Relaxed structures: Ti3Cu3S8

One point defect at a time was put into Ti3Cu3S8: Cu vacancy (4-fold site); Ti-on-Cu antisite (4-fold site). The perfect cell has 28 atoms. Its lattice was held, and the atoms relaxed.

Ti3Cu3S8 (R-3m), relaxed in r2SCAN (VASP):
{"group": "R-3m", "cell": {"a": 7.01, "c": 17.445}, "sites": [["Cu", "3a", 0, 0, 0], ["Cu", "6c", 0, 0, 0.3781], ["S", "6c", 0, 0, 0.2467], ["S", "18h", 0.0162, 0.5081, 0.7531], ["Ti", "9d", 0, 0.5, 0.5]]}

A neutral Cu vacancy (4-fold site) in Ti3Cu3S8 (R-3m), 28-atom cell, relaxed in r2SCAN (VASP):
27
Lattice="3.5051 6.071 0 7.0102 0 0 -3.5051 2.0237 -11.6298" pbc="T T T"
Cu 3.505 2.024 -11.61
Cu 3.505 6.071 -10.893
S 0 4.047 -10.119
S 3.505 3.965 -10.122
S 1.681 7.124 -10.122
S 5.329 7.124 -10.122
Ti 1.763 3.029 -8.704
Ti 5.247 3.029 -8.704
Ti 7.01 6.083 -8.704
S 3.505 2.024 -7.362
S 0 2.149 -7.295
S 1.644 4.997 -7.295
S 5.366 4.997 -7.295
Cu 3.505 6.071 -6.639
Cu 7.01 4.047 -5.6
S 1.737 3.045 -4.266
S 5.273 3.045 -4.266
S 3.505 6.071 -4.337
S 7.01 6.053 -4.266
Ti 0 2.075 -3.003
Ti 1.708 5.034 -3.003
Ti 5.302 5.034 -3.003
S 1.634 0.943 -1.493
S 5.377 0.943 -1.493
S 7.01 4.047 -1.547
S 3.505 4.185 -1.493
Cu 3.505 2.024 -0.814

A neutral Cu vacancy (4-fold site) in Ti3Cu3S8 (R-3m), 28-atom cell, relaxed in PBEsol (VASP):
27
Lattice="3.4508 5.977 0 6.9016 0 0 -3.4508 1.9923 -11.5958" pbc="T T T"
Cu 3.451 1.992 -11.553
Cu 3.451 5.977 -10.922
S 3.451 3.915 -10.101
S 0 3.985 -10.115
S 1.665 7.008 -10.101
S 5.237 7.008 -10.101
Ti 1.728 2.987 -8.675
Ti 5.173 2.987 -8.675
Ti 6.902 5.98 -8.675
S 3.451 1.992 -7.337
S 0 2.139 -7.25
S 1.598 4.908 -7.25
S 5.303 4.908 -7.25
Cu 3.451 5.977 -6.647
Cu 6.902 3.985 -5.352
S 3.451 5.977 -4.372
S 1.786 2.954 -4.251
S 5.116 2.954 -4.251
S 6.902 6.046 -4.251
Ti 0 2.048 -3.037
Ti 1.677 4.953 -3.037
Ti 5.225 4.953 -3.037
S 6.902 3.985 -1.577
S 1.59 0.918 -1.488
S 5.312 0.918 -1.488
S 3.451 4.141 -1.488
Cu 3.451 1.992 -0.807

A neutral Ti-on-Cu antisite (4-fold site) in Ti3Cu3S8 (R-3m), 28-atom cell, relaxed in r2SCAN (VASP):
28
Lattice="3.5051 6.071 0 7.0102 0 0 -3.5051 2.0237 -11.6298" pbc="T T T"
Cu 3.505 2.024 -11.537
Cu 3.505 6.071 -10.859
S 0 4.047 -10.137
S 3.505 3.961 -10.1
S 1.678 7.126 -10.1
S 5.332 7.126 -10.1
Ti -1.725 3.051 -8.758
Ti 1.725 3.051 -8.758
Ti 0 6.039 -8.758
S 0 2.094 -7.374
S 1.692 5.024 -7.374
S 5.318 5.024 -7.374
S 3.505 2.024 -7.289
Cu 3.505 6.071 -6.591
Cu 0 4.047 -6.042
Ti 3.505 2.024 -4.949
S 1.613 3.116 -4.359
S 5.397 3.116 -4.359
S 7.01 5.91 -4.359
S 3.505 6.071 -4.299
Ti 0 1.935 -2.815
Ti 1.829 5.103 -2.815
Ti 5.181 5.103 -2.815
S 1.682 0.971 -1.48
S 5.329 0.971 -1.48
S 7.01 4.047 -1.514
S 3.505 4.129 -1.48
Cu 3.505 2.024 -0.759

A neutral Ti-on-Cu antisite (4-fold site) in Ti3Cu3S8 (R-3m), 28-atom cell, relaxed in PBEsol (VASP):
28
Lattice="3.4508 5.977 0 6.9016 0 0 -3.4508 1.9923 -11.5958" pbc="T T T"
Cu 3.451 1.992 -11.575
Cu 3.451 5.977 -10.831
S 3.451 3.883 -10.091
S 0 3.985 -10.086
S 1.638 7.024 -10.091
S 5.264 7.024 -10.091
Ti -1.703 3.002 -8.709
Ti 1.703 3.002 -8.709
Ti 0 5.951 -8.709
S 0 2.026 -7.36
S 1.696 4.964 -7.36
S 5.205 4.964 -7.36
S 3.451 1.992 -7.224
Cu 3.451 5.977 -6.499
Cu 0 3.985 -6.12
Ti 3.451 1.992 -4.892
S 1.553 3.088 -4.376
S 5.348 3.088 -4.376
S 6.902 5.778 -4.376
S 3.451 5.977 -4.278
Ti 0 1.914 -2.811
Ti 1.793 5.02 -2.811
Ti 5.109 5.02 -2.811
S 1.666 0.962 -1.466
S 5.236 0.962 -1.466
S 6.902 3.985 -1.489
S 3.451 4.053 -1.466
Cu 3.451 1.992 -0.703
